Relaxed structures: Sc2NbPt9

In Sc2NbPt9, one Sc atom in 4 was replaced by Er, Lu or Hf. All runs used one cell of 24 atoms, in which the atoms and the lattice relaxed.

Sc2NbPt9 (P4/mmm), relaxed in PBEsol (our DFT code):
{"group": "P4/mmm", "cell": {"a": 3.953, "c": 11.86}, "sites": [["Nb", "1a", 0, 0, 0], ["Pt", "1c", 0.5, 0.5, 0], ["Pt", "2e", 0, 0.5, 0.5], ["Pt", "2h", 0.5, 0.5, 0.3315], ["Pt", "4i", 0, 0.5, 0.1623], ["Sc", "2g", 0, 0, 0.3372]]}

Sc2NbPt9 (P4/mmm), relaxed in TM (VASP):
{"group": "P4/mmm", "cell": {"a": 3.961, "c": 11.888}, "sites": [["Nb", "1a", 0, 0, 0], ["Pt", "1c", 0.5, 0.5, 0], ["Pt", "2e", 0, 0.5, 0.5], ["Pt", "2h", 0.5, 0.5, 0.3315], ["Pt", "4i", 0, 0.5, 0.1621], ["Sc", "2g", 0, 0, 0.3365]]}

Er substituting for Sc in Sc2NbPt9 (P4/mmm), 1 in 4, spin-polarized, relaxed in PBEsol (our DFT code):
{"group": "I4mm", "cell": {"a": 5.614, "c": 23.816}, "sites": [["Er", "2a", 0, 0, 0.1676], ["Nb", "2a", 0, 0, 0.4992], ["Nb", "2a", 0, 0, 0.9998], ["Pt", "4b", 0, 0.5, 0.1657], ["Pt", "4b", 0, 0.5, 0.3351], ["Pt", "4b", 0, 0.5, 0.4992], ["Pt", "8c", 0.2477, 0.2477, 0.7518], ["Pt", "8c", 0.2478, 0.2478, 0.5795], ["Pt", "8c", 0.2499, 0.2499, 0.9189], ["Sc", "2a", 0, 0, 0.3318], ["Sc", "2a", 0, 0, 0.669], ["Sc", "2a", 0, 0, 0.8321]]}

Er substituting for Sc in Sc2NbPt9 (P4/mmm), 1 in 4, spin-polarized, relaxed in r2SCAN (VASP):
{"group": "I4mm", "cell": {"a": 5.653, "c": 23.99}, "sites": [["Er", "2a", 0, 0, 0.1677], ["Nb", "2a", 0, 0, 0.499], ["Nb", "2a", 0, 0, 0.9998], ["Pt", "4b", 0, 0.5, 0.1655], ["Pt", "4b", 0, 0.5, 0.3351], ["Pt", "4b", 0, 0.5, 0.4992], ["Pt", "8c", 0.2478, 0.2478, 0.7517], ["Pt", "8c", 0.2479, 0.2479, 0.5793], ["Pt", "8c", 0.2499, 0.2499, 0.9192], ["Sc", "2a", 0, 0, 0.3318], ["Sc", "2a", 0, 0, 0.6689], ["Sc", "2a", 0, 0, 0.8323]]}

Lu substituting for Sc in Sc2NbPt9 (P4/mmm), 1 in 4, relaxed in PBEsol (our DFT code):
{"group": "I4mm", "cell": {"a": 5.607, "c": 23.794}, "sites": [["Lu", "2a", 0, 0, 0.1678], ["Nb", "2a", 0, 0, 0.4993], ["Nb", "2a", 0, 0, 0.9998], ["Pt", "4b", 0, 0.5, 0.1657], ["Pt", "4b", 0, 0.5, 0.3348], ["Pt", "4b", 0, 0.5, 0.4994], ["Pt", "8c", 0.2482, 0.2482, 0.7513], ["Pt", "8c", 0.2484, 0.2484, 0.58], ["Pt", "8c", 0.2499, 0.2499, 0.9189], ["Sc", "2a", 0, 0, 0.3317], ["Sc", "2a", 0, 0, 0.6689], ["Sc", "2a", 0, 0, 0.832]]}

Lu substituting for Sc in Sc2NbPt9 (P4/mmm), 1 in 4, relaxed in r2SCAN (VASP):
{"group": "I4mm", "cell": {"a": 5.647, "c": 23.97}, "sites": [["Lu", "2a", 0, 0, 0.1678], ["Nb", "2a", 0, 0, 0.4992], ["Nb", "2a", 0, 0, 0.9998], ["Pt", "4b", 0, 0.5, 0.1656], ["Pt", "4b", 0, 0.5, 0.335], ["Pt", "4b", 0, 0.5, 0.4994], ["Pt", "8c", 0.2482, 0.2482, 0.7513], ["Pt", "8c", 0.2484, 0.2484, 0.5797], ["Pt", "8c", 0.2499, 0.2499, 0.9192], ["Sc", "2a", 0, 0, 0.3317], ["Sc", "2a", 0, 0, 0.6688], ["Sc", "2a", 0, 0, 0.8321]]}

Hf substituting for Sc in Sc2NbPt9 (P4/mmm), 1 in 4, relaxed in PBEsol (our DFT code):
{"group": "I4mm", "cell": {"a": 5.597, "c": 23.768}, "sites": [["Hf", "2a", 0, 0, 0.1687], ["Nb", "2a", 0, 0, 0.4991], ["Nb", "2a", 0, 0, 0.9994], ["Pt", "4b", 0, 0.5, 0.0001], ["Pt", "4b", 0, 0.5, 0.1656], ["Pt", "4b", 0, 0.5, 0.3343], ["Pt", "8c", 0.2497, 0.2497, 0.0811], ["Pt", "8c", 0.2499, 0.2499, 0.4191], ["Pt", "8c", 0.25, 0.25, 0.7499], ["Sc", "2a", 0, 0, 0.3317], ["Sc", "2a", 0, 0, 0.6684], ["Sc", "2a", 0, 0, 0.8323]]}

Hf substituting for Sc in Sc2NbPt9 (P4/mmm), 1 in 4, relaxed in TM (VASP):
{"group": "I4mm", "cell": {"a": 5.607, "c": 23.8}, "sites": [["Hf", "2a", 0, 0, 0.1686], ["Nb", "2a", 0, 0, 0.4993], ["Nb", "2a", 0, 0, 0.9995], ["Pt", "4b", 0, 0.5, 0.0002], ["Pt", "4b", 0, 0.5, 0.1655], ["Pt", "4b", 0, 0.5, 0.3342], ["Pt", "8c", 0.2494, 0.2494, 0.0812], ["Pt", "8c", 0.2497, 0.2497, 0.2497], ["Pt", "8c", 0.2499, 0.2499, 0.4191], ["Sc", "2a", 0, 0, 0.3319], ["Sc", "2a", 0, 0, 0.6681], ["Sc", "2a", 0, 0, 0.8325]]}

Hf substituting for Sc in Sc2NbPt9 (P4/mmm), 1 in 4, relaxed in r2SCAN (VASP):
{"group": "I4mm", "cell": {"a": 5.634, "c": 23.919}, "sites": [["Hf", "2a", 0, 0, 0.1688], ["Nb", "2a", 0, 0, 0.4992], ["Nb", "2a", 0, 0, 0.9994], ["Pt", "4b", 0, 0.5, 0.0002], ["Pt", "4b", 0, 0.5, 0.1654], ["Pt", "4b", 0, 0.5, 0.3343], ["Pt", "8c", 0.2494, 0.2494, 0.0811], ["Pt", "8c", 0.2497, 0.2497, 0.2497], ["Pt", "8c", 0.2499, 0.2499, 0.4194], ["Sc", "2a", 0, 0, 0.3317], ["Sc", "2a", 0, 0, 0.6683], ["Sc", "2a", 0, 0, 0.8323]]}
